TaMo2Si4 (Amm2)

This crystal was derived from Mo3Si4 (I4/mmm) by replacing 33.3% of the Mo by Ta in an ordered pattern.

We optimised the atoms and lattice with plane-wave r2SCAN in VASP, keeping the symmetry. For comparison we relaxed it with PBEsol (VASP) and the machine-learned potential MACE-MPA-0.

Computing times, on virtual CPUs of a shared AMD EPYC server
Method | k-points | One run
r2SCAN (VASP) | 7×7×7 | not given
r2SCAN (GPAW) | 7×7×7 | 15 min on 8 CPUs
PBEsol (VASP) | 7×7×7 | not given
rMS-RPBEl (VASP) | 7×7×7 | not given
MACE-MPA-0 | n/a | under 1 s on 1 CPU
One run is the wall time to compute the 14-atom cell from scratch, at fixed geometry with those k-points, plus any analysis of its bands, orbitals and charges, which differs between methods.

The density of states is a broadened average over interpolated bands, and can be 20% or more from the value at the Fermi level itself.

The crystal is orthorhombic (Amm2). Its primitive cell in extended XYZ format, in Å:
14
Lattice="3.2296 3.2296 0 3.2308 -3.2308 0 -1.6148 -1.6148 -9.4926" pbc="T T T"
Si 1.615 1.615 -6.805
Si 1.615 -1.615 -6.803
Si 3.23 -0.001 -2.658
Si 0 0 -2.666
Si 1.615 1.615 -1.315
Si 1.615 -1.615 -1.325
Si 3.23 -0.001 -8.163
Si 0 0 -8.166
Mo 1.615 1.615 -9.484
Mo 1.615 -1.615 -3.945
Mo 3.23 -0.001 -5.561
Mo 0 0 -5.564
Ta 1.615 -1.615 -9.486
Ta 1.615 1.615 -4.001

Method | Formation energy (eV/atom) | Volume per atom (Å³) | Bulk modulus (GPa) | Density of states within 0.4 eV of E_F (states/eV per atom)
r2SCAN | −0.378 | 14.15 | n/a | 0.27
PBEsol | −0.499 | 14.01 | n/a | 0.29
MACE-MPA-0 | −0.421 | 14.20 | 271 | n/a

It has no band gap in r2SCAN, and the states at the Fermi level are mainly Mo d and Ta d.

At 0 K, MACE-MPA-0 finds no imaginary vibration in a supercell of 56 atoms.